Relaxed structures: BaGa2As2

Hydrostatic pressure was applied to BaGa2As2. The atoms and the lattice relaxed at each pressure.

BaGa2As2 (P21/c), at 1.5 GPa, relaxed in PBEsol (GPAW):
{"group": "P2_1/c", "cell": {"a": 7.347, "b": 9.7, "c": 7.598, "beta": 115.5}, "sites": [["As", "4e", 0.2161, 0.1149, 0.5359], ["As", "4e", 0.28, 0.6893, 0.4512], ["Ba", "4e", 0.4033, 0.0909, 0.2183], ["Ga", "4e", 0.0597, 0.707, 0.6252], ["Ga", "4e", 0.0641, 0.0085, 0.7423]]}

BaGa2As2 (P21/c), at 3 GPa, relaxed in PBEsol (GPAW):
{"group": "P2_1/c", "cell": {"a": 7.274, "b": 9.555, "c": 7.55, "beta": 115.38}, "sites": [["As", "4e", 0.2166, 0.1179, 0.5382], ["As", "4e", 0.2862, 0.6941, 0.4497], ["Ba", "4e", 0.3995, 0.0848, 0.219], ["Ga", "4e", 0.0619, 0.7047, 0.6219], ["Ga", "4e", 0.0646, 0.0057, 0.7428]]}

BaGa2As2 (P21/c), at 4.5 GPa, relaxed in PBEsol (GPAW):
{"group": "P2_1/c", "cell": {"a": 7.216, "b": 9.437, "c": 7.5, "beta": 115.27}, "sites": [["As", "4e", 0.2173, 0.1198, 0.5397], ["As", "4e", 0.2906, 0.6981, 0.4488], ["Ba", "4e", 0.3974, 0.0805, 0.2196], ["Ga", "4e", 0.0627, 0.7031, 0.6189], ["Ga", "4e", 0.0654, 0.0036, 0.7433]]}
